Relaxed structures: Mo2Pt3Au3

In Mo2Pt3Au3, a fraction x of the Mo atoms was replaced by W. Every composition used one cell of 16 atoms with 4 of these sites, and the atoms and the lattice relaxed.

W2Pt3Au3 (P4mm), relaxed in PBE (VASP):
{"group": "P4mm", "cell": {"a": 3.968, "c": 8.416}, "sites": [["Au", "1a", 0, 0, 0.4857], ["Au", "2c", 0, 0.5, 0.7531], ["Pt", "1a", 0, 0, 0.0216], ["Pt", "2c", 0, 0.5, 0.2466], ["W", "1b", 0.5, 0.5, 0.0083], ["W", "1b", 0.5, 0.5, 0.4851]]}
